Relaxed structures: SnGeO2

In SnGeO2, every Ge atom was replaced by Mg, Cu, Cd or Pb. Each began in the structure of SnGeO2, and the atoms and the lattice relaxed within its symmetry.

SnGeO2 (P4/nmm), unstable to distortion according to a learned potential, relaxed in LDA (SIESTA):
{"group": "P4/nmm", "origin": 2, "cell": {"a": 3.701, "c": 8.869}, "sites": [["Ge", "2c", 0.25, 0.25, 0.1193], ["O", "4f", 0.25, 0.75, 0.2324], ["Sn", "2c", 0.25, 0.25, 0.6325]]}

SnMgO2 (P4/nmm), unstable to distortion according to a learned potential, relaxed in rev-vdW-DF2 (VASP):
{"group": "P4/nmm", "origin": 2, "cell": {"a": 3.889, "c": 7.859}, "sites": [["Mg", "2c", 0.25, 0.25, 0.1348], ["O", "4f", 0.25, 0.75, 0.1947], ["Sn", "2c", 0.25, 0.25, 0.6594]]}

SnMgO2 (P4/nmm), unstable to distortion according to a learned potential, relaxed in LDA (SIESTA):
{"group": "P4/nmm", "origin": 2, "cell": {"a": 3.836, "c": 7.569}, "sites": [["Mg", "2c", 0.25, 0.25, 0.1166], ["O", "4f", 0.25, 0.75, 0.1885], ["Sn", "2c", 0.25, 0.25, 0.6571]]}

SnCuO2 (P4/nmm), unstable to distortion according to a learned potential, relaxed in rev-vdW-DF2 (VASP):
{"group": "P4/nmm", "origin": 2, "cell": {"a": 3.827, "c": 8.005}, "sites": [["Cu", "2c", 0.25, 0.25, 0.1486], ["O", "4f", 0.25, 0.75, 0.1985], ["Sn", "2c", 0.25, 0.25, 0.6569]]}

SnCuO2 (P4/nmm), unstable to distortion according to a learned potential, relaxed in LDA (SIESTA):
{"group": "P4/nmm", "origin": 2, "cell": {"a": 3.761, "c": 7.594}, "sites": [["Cu", "2c", 0.25, 0.25, 0.1298], ["O", "4f", 0.25, 0.75, 0.1884], ["Sn", "2c", 0.25, 0.25, 0.6567]]}

SnCdO2 (P4/nmm), unstable to distortion according to a learned potential, relaxed in rev-vdW-DF2 (VASP):
{"group": "P4/nmm", "origin": 2, "cell": {"a": 4.053, "c": 8.01}, "sites": [["Cd", "2c", 0.25, 0.25, 0.0938], ["O", "4f", 0.25, 0.75, 0.2079], ["Sn", "2c", 0.25, 0.25, 0.6578]]}

SnCdO2 (P4/nmm), unstable to distortion according to a learned potential, relaxed in LDA (SIESTA):
{"group": "P4/nmm", "origin": 2, "cell": {"a": 3.981, "c": 7.672}, "sites": [["Cd", "2c", 0.25, 0.25, 0.0821], ["O", "4f", 0.25, 0.75, 0.2032], ["Sn", "2c", 0.25, 0.25, 0.6528]]}

SnPbO2 (P4/nmm), relaxed in LDA (SIESTA):
{"group": "P4/nmm", "origin": 2, "cell": {"a": 3.899, "c": 9.638}, "sites": [["O", "4f", 0.25, 0.75, 0.2617], ["Pb", "2c", 0.25, 0.25, 0.1337], ["Sn", "2c", 0.25, 0.25, 0.6217]]}

SnCdO2 (P4/nmm), held on the lattice of SnGeO2, relaxed in rev-vdW-DF2 (VASP):
{"group": "P4/nmm", "origin": 2, "cell": {"a": 3.73, "c": 9.284}, "sites": [["Cd", "2c", 0.25, 0.25, 0.1088], ["O", "4f", 0.25, 0.75, 0.2438], ["Sn", "2c", 0.25, 0.25, 0.6436]]}

SnCdO2 (P4/nmm), held on the lattice of SnGeO2, relaxed in LDA (SIESTA):
{"group": "P4/nmm", "origin": 2, "cell": {"a": 3.7, "c": 8.856}, "sites": [["Cd", "2c", 0.25, 0.25, 0.0964], ["O", "4f", 0.25, 0.75, 0.2294], ["Sn", "2c", 0.25, 0.25, 0.647]]}
